Relaxed structures: TiOCl

A uniaxial stress strained TiOCl along [010]. Positive strain is tensile. The atoms and the rest of the lattice relaxed, so that the only stress is the imposed one.

TiOCl (Pmmn), -0.75% uniaxial strain along [010], relaxed in r2SCAN+D3(BJ) (VASP):
{"group": "Pmmn", "origin": 2, "cell": {"a": 3.245, "b": 3.958, "c": 7.455}, "sites": [["Cl", "2a", 0.25, 0.25, 0.6675], ["O", "2a", 0.25, 0.25, 0.0794], ["Ti", "2b", 0.25, 0.75, 0.0946]]}

TiOCl (Pmmn), -0.75% uniaxial strain along [010], relaxed in rev-vdW-DF2 (VASP):
{"group": "Pmmn", "origin": 2, "cell": {"a": 3.242, "b": 3.966, "c": 7.502}, "sites": [["Cl", "2a", 0.25, 0.25, 0.6686], ["O", "2a", 0.25, 0.25, 0.0805], ["Ti", "2b", 0.25, 0.75, 0.0937]]}

TiOCl (Pmmn), -1.5% uniaxial strain along [010], relaxed in r2SCAN+D3(BJ) (VASP):
{"group": "Pmmn", "origin": 2, "cell": {"a": 3.244, "b": 3.929, "c": 7.489}, "sites": [["Cl", "2a", 0.25, 0.25, 0.6677], ["O", "2a", 0.25, 0.25, 0.0792], ["Ti", "2b", 0.25, 0.75, 0.0956]]}

TiOCl (Pmmn), -1.5% uniaxial strain along [010], relaxed in rev-vdW-DF2 (VASP):
{"group": "Pmmn", "origin": 2, "cell": {"a": 3.239, "b": 3.936, "c": 7.539}, "sites": [["Cl", "2a", 0.25, 0.25, 0.6687], ["O", "2a", 0.25, 0.25, 0.0806], ["Ti", "2b", 0.25, 0.75, 0.0949]]}

TiOCl (Pmmn), -2.25% uniaxial strain along [010], relaxed in r2SCAN+D3(BJ) (VASP):
{"group": "Pmmn", "origin": 2, "cell": {"a": 3.238, "b": 3.899, "c": 7.535}, "sites": [["Cl", "2a", 0.25, 0.25, 0.6675], ["O", "2a", 0.25, 0.25, 0.0791], ["Ti", "2b", 0.25, 0.75, 0.0975]]}

TiOCl (Pmmn), -2.25% uniaxial strain along [010], relaxed in rev-vdW-DF2 (VASP):
{"group": "Pmmn", "origin": 2, "cell": {"a": 3.236, "b": 3.907, "c": 7.58}, "sites": [["Cl", "2a", 0.25, 0.25, 0.6688], ["O", "2a", 0.25, 0.25, 0.0806], ["Ti", "2b", 0.25, 0.75, 0.0963]]}

TiOCl (Pmmn), -2.25% uniaxial strain along [010], other dimensions held, relaxed in r2SCAN+D3(BJ) (VASP):
{"group": "Pmmn", "origin": 2, "cell": {"a": 3.245, "b": 3.899, "c": 7.424}, "sites": [["Cl", "2a", 0.25, 0.25, 0.6643], ["O", "2a", 0.25, 0.25, 0.0803], ["Ti", "2b", 0.25, 0.75, 0.0977]]}

TiOCl (Pmmn), -2.25% uniaxial strain along [010], other dimensions held, relaxed in rev-vdW-DF2 (VASP):
{"group": "Pmmn", "origin": 2, "cell": {"a": 3.243, "b": 3.907, "c": 7.472}, "sites": [["Cl", "2a", 0.25, 0.25, 0.6654], ["O", "2a", 0.25, 0.25, 0.0818], ["Ti", "2b", 0.25, 0.75, 0.0968]]}
